Relaxed structures: Al

In pure Al, one Al atom in 48 was replaced by Mg or Mn. All runs used one cell of 48 atoms, in which the atoms and the lattice relaxed.

Mg substituting for Al in Al (P63/mmc), 1 in 48, relaxed in PBEsol (GPAW):
{"group": "P-62m", "cell": {"a": 9.846, "c": 9.39}, "sites": [["Al", "1b", 0, 0, 0.5], ["Al", "2c", "1/3", "2/3", 0], ["Al", "2d", "1/3", "2/3", 0.5], ["Al", "3f", 0, 0.4984, 0], ["Al", "3g", 0, 0.5, 0.5], ["Al", "6i", 0, 0.3323, 0.2494], ["Al", "6i", 0, 0.8308, 0.2528], ["Al", "6j", 0.1672, 0.8298, 0], ["Al", "6k", 0.1665, 0.3336, 0.5], ["Al", "12l", 0.1665, 0.6656, 0.2503], ["Mg", "1a", 0, 0, 0]]}

Mn substituting for Al in Al (P63/mmc), 1 in 48, spin-polarized, relaxed in PBEsol (GPAW):
{"group": "P-62m", "cell": {"a": 9.787, "c": 9.343}, "sites": [["Al", "1b", 0, 0, 0.5], ["Al", "2c", "1/3", "2/3", 0], ["Al", "2d", "1/3", "2/3", 0.5], ["Al", "3f", 0, 0.5005, 0], ["Al", "3g", 0, 0.5018, 0.5], ["Al", "6i", 0, 0.3374, 0.2511], ["Al", "6i", 0, 0.8367, 0.2445], ["Al", "6j", 0.1611, 0.3259, 0], ["Al", "6k", 0.1657, 0.8341, 0.5], ["Al", "12l", 0.167, 0.6701, 0.2483], ["Mn", "1a", 0, 0, 0]]}
